Sr2AuN (R-3m)

Sr2AuN was derived from Ca2AuN (R-3m) by replacing Ca by Sr.

Method
Structure relaxed by r2SCAN in the program VASP. Also run on that structure: the hybrid HSE06 (VASP). Relaxed separately: PBEsol (Quantum ESPRESSO).

Computing times, on virtual CPUs of a shared Intel Xeon server
Method | k-points | One run
r2SCAN (VASP) | 10×10×10 | not given
PBEsol (Quantum ESPRESSO) | 10×10×10 | 2.1 min on 2 CPUs
MS2 (VASP) | 10×10×10 | not given
mTASK (VASP) | 10×10×10 | not given
HSE06 (VASP) | 5×5×5 | not given
One run is the wall time to compute the 4-atom cell from scratch, at fixed geometry with those k-points, plus any analysis of its bands, orbitals and charges, which differs between methods.

A mobility here is the drift mobility that phonons alone allow, with no impurities, defects or alloy disorder; a Hall mobility can be 0.6 to 2 times that. It is from the Boltzmann equation at the r2SCAN geometry, with bands fitted to a separate HSE06 run and spin–orbit coupling added. The phonons and couplings are PBEsol's, as the program for them takes no meta-GGA. The phonons are adjusted to match the speeds of sound and zone-centre vibrations of r2SCAN (VASP), and PBEsol's permittivity is lowered by a rule tuned to measured ones. In tests with r2SCAN the mobility was 0.7 to 1.2 times the highest measured one for the purest crystals (Si, Ge, GaAs and InP). Across 33 crystals this ratio was typically 1.3, as it was with PBEsol, and between 0.8 and 5 in four cases out of five. A change of under about 10% can be numerical. For electrons, two kinds of valley lie so close in energy that HSE06's usual error could change the mobility greatly.

Structure
The crystal is trigonal, R-3m (No. 166, hexagonal axes), with a = 3.885 Å, c = 22.328 Å. Its sites are N 3b (0, 0, 1/2); Sr 6c (0, 0, 0.2274); Au 3a (0, 0, 0).

Properties
Method | Band gap (eV) | Formation energy (eV/atom) | Volume per atom (Å³) | Electron mobility at 300 K (mean over directions), in cm²/(V s)
r2SCAN | 0.78 | −0.768 | 24.32 | 297
HSE06 | 1.22 | n/a | n/a | n/a
PBEsol | 0.50 | −0.637 | 23.32 | n/a

In r2SCAN the valence edge is mainly N p.

Stability
At 0 K, r2SCAN finds no imaginary vibration at the zone centre.